Cubic Co2Al3Si from first principles

This crystal was derived from CoSi2 (Fm-3m) by replacing 75% of the Si by Al in an ordered pattern.

How was it computed?
The geometry is from r2SCAN (VASP, 450 eV cutoff) under symmetry constraints. Values from PBEsol (VASP) follow a separate relaxation.

Computing times, on virtual CPUs of a shared Intel Xeon server
Method | k-points | One run
r2SCAN (VASP) | 6×6×6 | not given
PBEsol (VASP) | 6×6×6 | not given
PBEsol+DMFT (w2dynamics) | 8×8×8 | 6.2 min on 8 CPUs
One run is the wall time to compute the 12-atom cell from scratch, at fixed geometry with those k-points, plus any analysis of its bands, orbitals and charges, which differs between methods. DMFT's k-points and times are for primitive cells, which can have fewer atoms, and one run covers its bands and all the iterations of its loop.

The properties listed below are for a state with no moment on Co. The thermal expansion is from quasi-harmonic theory to first order, for the perfect crystal. Against 74 measured crystals, r2SCAN's mean coefficient was typically 10% off, and one time in ten 30% or more. PBEsol's was no worse, at 9% and 21%. The phonons were computed in supercells, with k-meshes of their own and a smearing of 0.3 eV. The learned potential's expansion is only a rough guide: typically 10% off PBEsol's, and at times a third or more. A metal's electrons add a small part, which the learned potential leaves out. The heat capacity is that of harmonic phonons and any free electrons at the static lattice, with the work of expansion. Against 65 measured crystals, the heat capacity in r2SCAN or PBEsol was typically 1.5% off, and one time in ten 5% or more.

What does the calculation predict?
Property | Method and value
Formation energy (eV/atom) | r2SCAN gives −0.282, PBEsol gives −0.371
Volume per atom (Å³) | r2SCAN gives 14.07, PBEsol gives 14.05
Mean linear thermal expansion coefficient at 300 K (10⁻⁶/K) | r2SCAN gives 9.48, PBEsol gives 9.42
Heat capacity at constant pressure at 300 K (J/(K·mol of atoms)) | r2SCAN gives 22.8, PBEsol gives 22.8

It has no band gap in r2SCAN, and the states at the Fermi level are mainly Co d. GAM in the program VASP disagrees on the formation energy, giving 0.084 eV/atom. The machine-learned potential PET-OMAD-S disagrees on the mean linear thermal expansion coefficient at 300 K, giving 15.96 × 10⁻⁶/K. Dynamical mean-field theory (PBEsol+DMFT in w2dynamics; U = 7.3 eV and J = 0.88 eV on Co d) describes the paramagnet at 600 K. Such results depend on U and J. The paramagnet is a Fermi liquid. It has a mass enhancement of 1.2 and no large unscreened d moment.

What is known of its stability?
At 0 K, r2SCAN finds no imaginary vibration at the zone centre. Its r2SCAN energy of mixing from CoSi2 and CoAl2 in the Fm-3m structure is −12 meV/atom.

Where are the atoms?
The crystal is cubic (Pn-3m). Its primitive cell in POSCAR format:
Co2Al3Si
1.0
-5.5276 0 0
0 0 -5.5276
0 -5.5276 0
Al Si Co
6 2 4
Direct
0.75 0.75 0.75
0.75 0.25 0.25
0.25 0.25 0.75
0.25 0.25 0.25
0.25 0.75 0.75
0.75 0.75 0.25
0.25 0.75 0.25
0.75 0.25 0.75
0 0 0
0 0.5 0.5
0.5 0 0.5
0.5 0.5 0